Computed properties of Pd8CuAuIn6 (I4/mmm)

Pd8CuAuIn6 was derived from Pd4CuIn3 (P4/mmm) by replacing 50% of the Cu by Au in an ordered pattern.

How was it computed?
VASP relaxed the cell in r2SCAN, with PBE PAW potentials (Cu, Pd, In_d, Au), a 500 eV cutoff, Gaussian smearing of 0.1 eV. A copy was also relaxed with PBEsol (VASP) and the machine-learned potential SevenNet-l3i5.

Computing times, on virtual CPUs of a shared Intel Xeon server
Method | k-points | One run
r2SCAN (VASP) | 6×6×6 | 5.9 min on 16 CPUs
PBEsol (VASP) | 6×6×6 | 2.8 min on 8 CPUs
OFR2 (VASP) | 6×6×6 | 6.1 min on 12 CPUs
SevenNet-l3i5 | n/a | under 1 s on 1 CPU
One run is the wall time to compute the 16-atom cell from scratch, at fixed geometry with those k-points, plus any analysis of its bands, orbitals and charges, which differs between methods.

The density of states is a broadened average over interpolated bands, and can be 20% or more from the value at the Fermi level itself.

What does the calculation predict?
Property | Method and value
Formation energy (eV/atom) | r2SCAN gives −0.468, PBEsol gives −0.437, SevenNet-l3i5 gives −0.448
Volume per atom (Å³) | r2SCAN gives 16.84, PBEsol gives 16.45, SevenNet-l3i5 gives 17.38
Density of states within 0.4 eV of E_F (states/eV per atom) | r2SCAN gives 0.33, PBEsol gives 0.35

It has no band gap in r2SCAN.

What is known of its stability?
At 0 K, SevenNet-l3i5 finds almost no stiffness against one strain. Its r2SCAN energy of mixing from Pd4CuIn3 and Pd4AuIn3 in the P4/mmm structure is +8 meV/atom.

Where are the atoms?
data_Pd8CuAuIn6
_symmetry_space_group_name_H-M 'I4/mmm'
_symmetry_Int_Tables_number 139
_cell_length_a 4.631
_cell_length_b 4.631
_cell_length_c 25.132
_cell_angle_alpha 90
_cell_angle_beta 90
_cell_angle_gamma 90
loop_
_atom_site_label
_atom_site_fract_x
_atom_site_fract_y
_atom_site_fract_z
Au1 0 0 0
Cu1 0 0 0.5
Pd1 0 0.5 0.0595
Pd2 0 0.5 0.1847
In1 0 0 0.2501
In2 0 0 0.1198
In3 0 0 0.3814